Crystal record: Li2CrGeO5 (Pmn21)

The starting structure is that of Li2TiSiO5 (P4/nmm), with Ti replaced by Cr, and Si replaced by Ge.

Method
VASP relaxed the atoms and the lattice in PBE+U, with PBE PAW potentials (Li_sv, O, Cr_pv, Ge_d), a 520 eV cutoff, Gaussian smearing of 0.05 eV, U = 3.7 eV on Cr d and 4×4×5 k-points along the computed cell's own vectors. r2SCAN was run once at that geometry, with no U, from the same starting spins. Its potential for Cr has the 3p shell in the core. The spins are collinear and spin–orbit coupling is left out, so no moment has an orbital part. An atom's moment is the part within a sphere round it, so the atoms' moments needn't add up to the cell's. In a test, such moments on V to Ni lay typically 0.2 to 0.4 μB from measured ordered moments. In a test, a search of spin orders like the one below ended with antiparallel spins for three in four known antiferromagnets, and with parallel ones for seven in eight ferromagnets.

Computing times, on virtual CPUs of a shared Intel Xeon server
Method | k-points | Work | Runs | Total CPU time
PBE+U (VASP) | 4×4×5 | 1 cell of 18 atoms, relaxed | 24 | 7.5 h
r2SCAN (VASP) | 4×4×5 | 1 cell of 18 atoms, fixed geometry | 1 | 46 min
A total includes any relaxation, mostly from another method's geometry, and further runs for band edges, spin states, other properties or references, whose cells and meshes can differ.

The PBE+U formation energy is against the pure elements, each relaxed by the same method but with no U on Cr. It includes the fitted corrections of Wang et al. (2021) that the Materials Project uses: −0.687 eV for each O and −1.999 eV for each Cr. In a test on known compounds, such values lay typically 0.05 eV per atom from measured enthalpies, and over 0.18 in one case of ten. It doesn't show whether the crystal is stable against other compounds.

Structure
The crystal is orthorhombic, Pmn21 (No. 31), with a = 6.435 Å, b = 4.553 Å, c = 6.707 Å. These and the sites are of the conventional cell, and the computed one has 18 atoms.

Element | Site | Position | Spin moment in PBE+U (μB) | Spin moment in r2SCAN (μB)
Li | 4b | 0.2376, 0.0243, 0.7383 | 0.00 | 0.00
O | 2a | 0, 0.2438, 0.5268 | −0.10 | −0.07
O | 2a | 0, 0.7149, 0.2150 | −0.01 | 0.00
O | 2a | 0, 0.7261, 0.7910 | −0.01 | 0.00
O | 4b | 0.2177, 0.2485, 0.0002 | −0.02 | −0.01
Cr | 2a | 0, 0.6157, 0.5047 | 2.10 | 2.00
Ge | 2a | 0, 0.4924, 0.0005 | 0.01 | 0.02

Results
Property | Method and value
Net spin moment of the 18-atom cell | PBE+U gives 4.00 μB, r2SCAN gives 3.99 μB
Formation energy | PBE+U gives −2.181 eV/atom
Volume | PBE+U gives 10.92 Å³ per atom

In PBE+U the state given has parallel spins, and a gap at the computed k-points. Its spins started with sizes of 4 μB on Cr. The crystal was first relaxed from a start with parallel spins, and one other pattern of signs was then tried at that geometry. The first state was taken further. The other had antiparallel spins that cancel, and lay 29 meV per atom of Cr above it. An order that wasn't tried may lie lower. While the symmetry was kept, the lowest of these states had partly filled d levels and no gap. So it was relaxed again with no symmetry, which lets the d orbitals fill otherwise. That lowered it by 29 meV per atom, and gave the structure and values here. The orders weren't compared again. Any distortions of under 0.02 Å were then averaged out. The crystal started in the space group P4/nmm and ended in Pmn21. That change may belong to this one state at 0 K, and need not be seen in a sample.